Relaxed structures: Ga3AlPAs3

Films of Ga3AlPAs3 with (010) faces were cut to different thicknesses. Each has the bulk's composition, and bare surfaces. Indices refer to the conventional cell of the ordered crystal (Cm). The in-plane lattice was held at the bulk's, and all atoms relaxed.

Ga3AlPAs3 (Cm), relaxed in r2SCAN (VASP):
{"group": "Cm", "cell": {"a": 13.165, "b": 3.973, "c": 6.874, "beta": 100.06}, "sites": [["Al", "2a", 0.4985, 0, 0.4994], ["As", "2a", 0.1872, 0.5, 0.5623], ["As", "2a", 0.4367, 0.5, 0.31], ["As", "2a", 0.4384, 0, 0.8151], ["Ga", "2a", 0.0049, 0, 0.0015], ["Ga", "2a", 0.2475, 0.5, 0.2418], ["Ga", "2a", 0.2491, 0, 0.7572], ["P", "2a", 0.1877, 0, 0.0628]]}

Ga3AlPAs3 (Cm), relaxed in PBEsol (Quantum ESPRESSO):
{"group": "Cm", "cell": {"a": 13.154, "b": 3.97, "c": 6.868, "beta": 100.06}, "sites": [["Al", "2a", 0.4985, 0, 0.4994], ["As", "2a", 0.1875, 0.5, 0.5625], ["As", "2a", 0.4365, 0.5, 0.3092], ["As", "2a", 0.4383, 0, 0.8155], ["Ga", "2a", 0.0052, 0, 0.0012], ["Ga", "2a", 0.2473, 0.5, 0.2414], ["Ga", "2a", 0.249, 0, 0.7579], ["P", "2a", 0.1877, 0, 0.0631]]}

The (010) surface of Ga3AlPAs3 (Cm), 4.0 Å film, relaxed in r2SCAN (VASP):
16
Lattice="6.8739 0.0003 0 -2.2995 12.9632 0 0 0 14.9848" pbc="T T F"
As 1.308 0.966 6.241
As 3.617 7.382 6.229
As 1.314 10.661 6.214
P 5.9 4.172 6.435
Ga 5.552 6.326 7.247
Ga 3.278 9.593 7.164
Al 0.962 12.851 7.201
Ga 0.948 3.145 7.25
Ga -0.202 9.626 7.735
Ga 4.402 12.807 7.737
Ga 4.428 3.112 7.821
Al 2.112 6.369 7.784
P 4.75 10.653 8.55
As 0.158 7.447 8.743
As 4.767 0.9 8.756
As 2.464 4.179 8.771

The (010) surface of Ga3AlPAs3 (Cm), 4.0 Å film, relaxed in PBEsol (Quantum ESPRESSO):
16
Lattice="6.8683 -0.0001 0 -2.2984 12.952 0 0 0 14.9848" pbc="T T F"
As 1.309 0.977 6.229
As 3.619 7.369 6.2
As 1.317 10.659 6.179
P 5.898 4.166 6.44
Ga 3.272 9.58 7.154
Al 0.955 12.835 7.219
Ga 0.945 3.142 7.282
Ga 5.542 6.318 7.263
Ga -0.204 9.618 7.702
Ga 4.393 12.794 7.722
Ga 4.421 3.104 7.831
Al 2.104 6.359 7.766
P 4.748 10.642 8.545
As 4.769 0.893 8.785
As 2.466 4.183 8.806
As 0.16 7.453 8.756

The (010) surface of Ga3AlPAs3 (Cm), 6.0 Å film, relaxed in r2SCAN (VASP):
24
Lattice="6.8739 0.0003 0 -2.2995 12.9632 0 0 0 16.9696" pbc="T T F"
As 1.08 0.789 6.243
As 3.455 7.297 6.252
As 1.14 10.513 6.255
P 5.72 4.052 6.363
Al 0.95 12.854 6.838
Ga 0.921 3.126 6.858
Ga 5.579 6.317 6.866
Ga 3.311 9.632 6.886
Ga 0.194 0.077 8.485
As 4.732 0.915 8.485
Ga 4.794 3.395 8.485
As 2.439 4.172 8.485
Al 2.521 6.646 8.485
As 0.175 7.415 8.485
Ga 0.151 9.895 8.485
P 4.742 10.646 8.485
Ga 0.921 3.126 10.112
Ga 5.579 6.317 10.104
Ga 3.311 9.632 10.084
Al 0.95 12.854 10.132
P 5.72 4.052 10.606
As 1.08 0.789 10.727
As 3.455 7.297 10.718
As 1.14 10.513 10.715

The (010) surface of Ga3AlPAs3 (Cm), 6.0 Å film, relaxed in PBEsol (Quantum ESPRESSO):
24
Lattice="6.8683 -0.0001 0 -2.2984 12.952 0 0 0 16.9696" pbc="T T F"
As 1.062 0.781 6.232
As 3.449 7.288 6.237
As 1.129 10.491 6.246
P 5.707 4.042 6.353
Ga 0.915 3.121 6.872
Ga 5.572 6.306 6.881
Ga 3.307 9.623 6.902
Al 0.938 12.836 6.858
Ga 0.213 0.086 8.485
As 4.742 0.922 8.485
Ga 4.808 3.403 8.485
As 2.447 4.176 8.485
Al 2.542 6.659 8.485
As 0.184 7.416 8.485
Ga 0.16 9.9 8.485
P 4.746 10.645 8.485
Ga 0.915 3.121 10.097
Ga 5.572 6.306 10.089
Ga 3.307 9.623 10.068
Al 0.938 12.836 10.111
P 5.707 4.042 10.617
As 1.062 0.781 10.738
As 3.449 7.288 10.733
As 1.129 10.491 10.724

The (010) surface of Ga3AlPAs3 (Cm), 7.9 Å film, relaxed in r2SCAN (VASP):
32
Lattice="6.8739 0.0003 0 -2.2995 12.9632 0 0 0 18.9544" pbc="T T F"
As 1.087 0.783 6.214
As 3.452 7.305 6.201
As 1.133 10.513 6.252
P 5.715 4.042 6.377
Ga 0.887 3.087 6.943
Al 0.907 12.823 6.945
Ga 5.518 6.289 6.952
Ga 3.259 9.593 6.985
Al 2.425 6.587 8.322
Ga 0.126 0.024 8.361
Ga 4.731 3.344 8.411
Ga 0.059 9.833 8.372
As 4.697 0.883 8.549
As 2.394 4.138 8.514
As 0.108 7.371 8.53
P 4.685 10.611 8.532
As 1.257 0.889 10.424
P 5.835 4.129 10.422
As 3.548 7.365 10.405
As 1.244 10.62 10.44
Ga 3.582 9.825 10.544
Al 3.575 0.106 10.633
Ga 1.209 3.351 10.583
Ga -1.024 6.506 10.594
Ga 4.409 3.112 11.969
Al 2.056 6.342 12.01
Ga -0.263 9.568 12.011
Ga 4.368 12.771 12.002
P 4.565 10.524 12.577
As 2.283 4.031 12.703
As -0.062 7.265 12.74
As 4.601 0.823 12.753

The (010) surface of Ga3AlPAs3 (Cm), 7.9 Å film, relaxed in PBEsol (Quantum ESPRESSO):
32
Lattice="6.8683 -0.0001 0 -2.2984 12.952 0 0 0 18.9544" pbc="T T F"
As 1.077 0.781 6.195
As 3.449 7.298 6.178
As 1.125 10.495 6.239
P 5.707 4.035 6.372
Ga 0.882 3.079 6.969
Ga 5.506 6.278 6.977
Ga 3.25 9.579 7.004
Al 0.887 12.803 6.98
Ga 0.13 0.024 8.347
Al 2.433 6.591 8.309
Ga 4.739 3.349 8.415
Ga 0.061 9.827 8.366
As 2.399 4.138 8.528
As 0.11 7.366 8.549
P 4.686 10.605 8.535
As 4.702 0.889 8.563
As 1.259 0.89 10.406
P 5.835 4.129 10.42
As 3.553 7.365 10.391
As 1.25 10.614 10.426
Ga 3.59 9.825 10.539
Al 3.583 0.115 10.645
Ga 1.21 3.351 10.588
Ga -1.02 6.5 10.608
Ga 4.399 3.103 11.95
Al 2.037 6.327 11.974
Ga -0.267 9.555 11.986
Ga 4.357 12.754 11.977
P 4.558 10.511 12.582
As 2.274 4.019 12.715
As 4.598 0.822 12.776
As -0.072 7.257 12.76

The (010) surface of Ga3AlPAs3 (Cm), 9.9 Å film, relaxed in r2SCAN (VASP):
40
Lattice="6.8739 0.0003 0 -2.2995 12.9632 0 0 0 20.9392" pbc="T T F"
As 1.046 0.763 6.227
As 3.417 7.278 6.237
As 1.107 10.486 6.258
P 5.684 4.02 6.4
Ga 0.863 3.07 6.934
Ga 5.497 6.269 6.939
Al 0.879 12.806 6.899
Ga 3.237 9.576 6.978
Ga 0.105 0.014 8.397
Al 2.417 6.581 8.384
Ga 0.056 9.825 8.405
As 4.683 0.883 8.47
Ga 4.72 3.339 8.458
As 2.387 4.13 8.483
As 0.103 7.369 8.481
P 4.68 10.603 8.511
Al 3.521 0.075 10.47
As 1.188 0.845 10.47
Ga 1.163 3.315 10.47
P 5.79 4.102 10.47
Ga -1.05 6.485 10.47
As 3.517 7.343 10.47
Ga 3.568 9.813 10.47
As 1.209 10.585 10.47
P 4.68 10.603 12.429
Ga 0.105 0.014 12.542
As 4.683 0.883 12.47
Ga 4.72 3.339 12.481
As 2.387 4.13 12.456
As 0.103 7.369 12.459
Ga 0.056 9.825 12.534
Al 2.417 6.581 12.556
Ga 0.863 3.07 14.005
Ga 5.497 6.269 14
Ga 3.237 9.576 13.961
Al 0.879 12.806 14.04
P 5.684 4.02 14.539
As 1.046 0.763 14.712
As 3.417 7.278 14.703
As 1.107 10.486 14.681

The (010) surface of Ga3AlPAs3 (Cm), 9.9 Å film, relaxed in PBEsol (Quantum ESPRESSO):
40
Lattice="6.8683 -0.0001 0 -2.2984 12.952 0 0 0 20.9392" pbc="T T F"
As 1.031 0.753 6.215
As 3.41 7.272 6.219
As 1.099 10.463 6.253
P 5.67 4.01 6.392
Ga 0.852 3.061 6.948
Al 0.862 12.785 6.928
Ga 5.486 6.258 6.95
Ga 3.23 9.563 7.002
Ga 0.113 0.016 8.396
Al 2.426 6.584 8.378
Ga 0.058 9.82 8.407
As 4.69 0.89 8.471
Ga 4.725 3.346 8.462
As 2.389 4.129 8.483
As 0.106 7.365 8.482
P 4.682 10.598 8.517
Al 3.523 0.079 10.47
As 1.187 0.849 10.47
Ga 1.164 3.32 10.47
P 5.788 4.101 10.47
Ga -1.044 6.477 10.47
As 3.52 7.338 10.47
Ga 3.57 9.807 10.47
As 1.21 10.574 10.47
P 4.682 10.598 12.422
Ga 0.113 0.016 12.543
As 4.69 0.89 12.468
Ga 4.725 3.346 12.477
As 2.389 4.129 12.456
As 0.106 7.365 12.457
Ga 0.058 9.82 12.532
Al 2.426 6.584 12.561
Ga 3.23 9.563 13.937
Ga 0.852 3.061 13.991
Ga 5.486 6.258 13.989
Al 0.862 12.785 14.011
P 5.67 4.01 14.547
As 1.031 0.753 14.724
As 3.41 7.272 14.72
As 1.099 10.463 14.686
